ScInN2 (C2/m)

The starting structure is that of ScN (Fm-3m), with 1/2 of the Sc replaced by In in one ordered arrangement.

Structure relaxed by PBE in the program Quantum ESPRESSO. Relaxed separately: the machine-learned potential PET-MAD-S 1.6.

Computing times, on virtual CPUs of a shared server
Method | k-points | One run
PBE (Quantum ESPRESSO) | 9×9×5 | 2.5 min on 8 CPUs
PET-MAD-S 1.6 | n/a | under 1 s on 1 CPU
One run is the wall time to compute the 8-atom cell from scratch, at fixed geometry with those k-points, plus any analysis of its bands, orbitals and charges, which differs between methods.

The crystal is monoclinic (C2/m). Its primitive cell in POSCAR format:
ScInN2
1.0
5.4015 -1.6322 0.0386
5.4015 1.6322 0.0386
-0.9424 0 5.5508
N Sc In
4 2 2
Direct
0.7538 0.7538 0.2375
0.5 0.5 0.5
0.2462 0.2462 0.7625
0 0 0
0.3757 0.3757 0.1265
0.6243 0.6243 0.8735
0.1258 0.1258 0.3716
0.8742 0.8742 0.6284

Sc has 6 N at 2.25 to 2.31 Å; In has 6 N at 2.31 to 2.37 Å.

Property | Method and value
Band gap (eV) | PBE gives 1.48
Formation energy (eV/atom) | PBE gives −0.762, PET-MAD-S 1.6 gives −1.062
Volume per atom (Å³) | PBE gives 12.25, PET-MAD-S 1.6 gives 11.94
Bulk modulus (GPa) | PET-MAD-S 1.6 gives 193
Shear modulus (GPa) | PET-MAD-S 1.6 gives 119
Highest TO phonon at Γ (cm⁻¹) | PET-MAD-S 1.6 gives 611

In PBE the gap is direct; the valence edge is mainly N p; the conduction edge is mainly Sc d.

At 0 K, PBE in the program VASP finds no imaginary vibration at the zone centre.